Computed properties of SnNi2Se2S (C2/m)

SnNi2Se2S was derived from SnNi2Se3 (P-3m1) by replacing 33.3% of the Se by S in an ordered pattern.

PBEsol: plane-wave DFT, gave the structure
SevenNet-l3i5: machine-learned potential, relaxed for itself
r2SCAN: meta-GGA DFT, relaxed for itself

Computing times, on virtual CPUs of a shared AMD EPYC server
Method | k-points | One run
PBEsol | 5×5×6 | 70 s on 1 CPU
r2SCAN | 5×5×6 | 71 s on 1 CPU
HSE06 | 5×5×6 | 2.9 min on 8 CPUs
SevenNet-l3i5 | n/a | under 1 s on 1 CPU
One run is the wall time to compute the 12-atom cell from scratch, at fixed geometry with those k-points, plus any analysis of its bands, orbitals and charges, which differs between methods.

The properties listed below are for a state with no moment on Ni. The formation energy's elemental references include the S8 molecule. The density of states is a broadened average over interpolated bands, and can be 20% or more from the value at the Fermi level itself. A review of the runs doubts the band gap from HSE06 and HSE12s, as this method may have relaxed the cell to another structure than the given one.

{"space_group": "C2/m (No. 12)", "abc_angstrom": [11.855, 7.068, 5.066], "angles": [90, 91.1, 90], "sites": [["Ni", "2a", 0, 0, 0], ["Ni", "2b", 0, 0.5, 0], ["Ni", "4e", 0.25, 0.25, 0], ["Se", "8j", 0.4181, 0.2424, 0.2468], ["S", "4i", 0.1741, 0, 0.199], ["Sn", "4i", 0.3245, 0, 0.6519]]}

Property | Method and value
Formation energy (eV/atom) | PBEsol gives −0.372, SevenNet-l3i5 gives −0.333, r2SCAN gives −0.350
Volume per atom (Å³) | PBEsol gives 17.68, SevenNet-l3i5 gives 19.56, r2SCAN gives 18.43
Bulk modulus (GPa) | PBEsol gives 70, SevenNet-l3i5 gives 45, r2SCAN gives 64
Density of states within 0.4 eV of E_F (states/eV per atom) | PBEsol gives 0.54, r2SCAN gives 0.53

It has no band gap in PBEsol, and the states at the Fermi level are mainly Ni d and Se p. The hybrid HSE12s in a DFT program has no result, as it relaxes the crystal to another structure.

At 0 K, PBEsol finds no imaginary vibration at the zone centre. Its PBEsol energy of mixing from SnNi2Se3 and SnNi2S3 in the P-3m1 structure is +6 meV/atom.